Relaxed structures: TiMoN2

In TiMoN2, every Ti atom was replaced by V or Nb. Each began in the structure of TiMoN2, and the atoms and the lattice relaxed within its symmetry.

NbMoN2 (P-6m2), relaxed in PBEsol:
{"group": "P-6m2", "cell": {"a": 2.891, "c": 5.675}, "sites": [["Mo", "1e", "2/3", "1/3", 0], ["N", "2h", "1/3", "2/3", 0.245], ["Nb", "1f", "2/3", "1/3", 0.5]]}

VMoN2 (P-6m2), held on the lattice of TiMoN2, relaxed in PBEsol:
{"group": "P-6m2", "cell": {"a": 2.839, "c": 5.525}, "sites": [["Mo", "1e", "2/3", "1/3", 0], ["N", "2h", "1/3", "2/3", 0.2577], ["V", "1f", "2/3", "1/3", 0.5]]}
